Crystal record: Pb3CdSn2Te6 (Amm2)

The starting structure is that of PbTe (Fm-3m), with 1/3 of the Pb replaced by Sn and 1/6 of the Pb replaced by Cd in one ordered arrangement.

Method
Structure relaxed by PBE in the program Quantum ESPRESSO. Relaxed separately: the machine-learned potential MACE-MPA-0.

Computing times, on virtual CPUs of a shared server
Method | k-points | One run
PBE (Quantum ESPRESSO) | 5×5×5 | 4.6 min on 16 CPUs
revTPSS (VASP) | 5×5×5 | not given
MACE-MPA-0 | n/a | under 1 s on 1 CPU
One run is the wall time to compute the 12-atom cell from scratch, at fixed geometry with those k-points, plus any analysis of its bands, orbitals and charges, which differs between methods.

The density of states is a broadened average over interpolated bands, and can be 20% or more from the value at the Fermi level itself. The orbitals' densities at the program's own Fermi level add up to more than the PBE density of states. Two such values in three are over 10% too low, and some by half.

Properties
Property | PBE | MACE-MPA-0
Formation energy (eV/atom) | −0.338 | −0.363
Volume per atom (Å³) | 33.43 | 33.59
Density of states within 0.4 eV of E_F (states/eV per atom) | 0.11 | n/a

It has no band gap in PBE.

Stability
At 0 K, MACE-MPA-0 finds it unstable, with imaginary vibration at the zone centre (down to 38i cm⁻¹).

Structure
The crystal is orthorhombic (Amm2). Its primitive cell in fractional coordinates:
a, b, c = 6.451, 10.159, 10.159 Å; α, β, γ = 37.06°, 90°, 90°
Cd 0.5 0.3309 0.3309
Sn 0.5 0.9964 0.9964
Sn 0 0.8341 0.8341
Te 0 0.9998 0.9998
Te 0 0.6698 0.6698
Te 0 0.3345 0.3345
Te 0.5 0.4925 0.4925
Te 0.5 0.1738 0.1738
Te 0.5 0.836 0.836
Pb 0.5 0.6648 0.6648
Pb 0 0.1674 0.1674
Pb 0 0.5 0.5